Relaxed structures: InP

In InP, a fraction x of the P atoms was replaced by Bi. Every composition used one cell of 16 atoms with 8 of these sites, and the atoms and the lattice relaxed.

In8Bi3P5 (I-4m2), relaxed in PBEsol:
{"group": "I-4m2", "cell": {"a": 8.731, "c": 12.449}, "sites": [["Bi", "2c", 0, 0.5, 0.25], ["Bi", "4e", 0, 0, 0.25], ["In", "8i", 0, 0.2494, 0.3926], ["In", "8i", 0, 0.2651, 0.881], ["P", "2d", 0, 0.5, 0.75], ["P", "8g", 0.2485, 0.2485, 0]]}

In8Bi7P (F-43m), relaxed in PBEsol:
{"group": "F-43m", "cell": {"a": 13.233}, "sites": [["Bi", "4d", 0.25, 0.25, 0.75], ["Bi", "24f", 0, 0, 0.2475], ["In", "16e", 0.124, 0.124, 0.624], ["In", "16e", 0.1347, 0.1347, 0.1347], ["P", "4c", 0.25, 0.25, 0.25]]}
